Relaxed structures: LiCl

Films of LiCl with (110) faces were cut to different thicknesses. Each has the bulk's composition, and bare surfaces. The in-plane lattice was held at the bulk's, and all atoms relaxed.

The (110) surface of LiCl (Fm-3m), 3.6 Å film, relaxed in r2SCAN (GPAW):
4
Lattice="3.6185 0 0 0 5.1174 0 0 0 14.7965" pbc="T T F"
Cl 1.809 0 6.433
Li 1.809 2.559 6.93
Li 0 0 7.867
Cl 0 2.559 8.363

The (110) surface of LiCl (Fm-3m), 5.4 Å film, relaxed in r2SCAN (GPAW):
6
Lattice="3.6185 0 0 0 5.1174 0 0 0 16.5931" pbc="T T F"
Cl 1.809 0 6.478
Li 1.809 2.559 6.685
Li 0 0 8.297
Cl 0 2.559 8.297
Li 1.809 2.559 9.908
Cl 1.809 0 10.115

The (110) surface of LiCl (Fm-3m), 7.2 Å film, relaxed in r2SCAN (GPAW):
8
Lattice="3.6185 0 0 0 5.1174 0 0 0 18.3896" pbc="T T F"
Cl 1.809 0 6.415
Li 1.809 2.559 6.776
Li 0 0 8.02
Cl 0 2.559 8.299
Cl 1.809 0 10.091
Li 1.809 2.559 10.37
Li 0 0 11.614
Cl 0 2.559 11.975

The (110) surface of LiCl (Fm-3m), 9.0 Å film, relaxed in r2SCAN (GPAW):
10
Lattice="3.6185 0 0 0 5.1174 0 0 0 20.1862" pbc="T T F"
Cl 1.809 0 6.435
Li 1.809 2.559 6.715
Li 0 0 8.132
Cl 0 2.559 8.275
Cl 1.809 0 10.093
Li 1.809 2.559 10.093
Cl 0 2.559 11.912
Li 0 0 12.054
Li 1.809 2.559 13.471
Cl 1.809 0 13.751
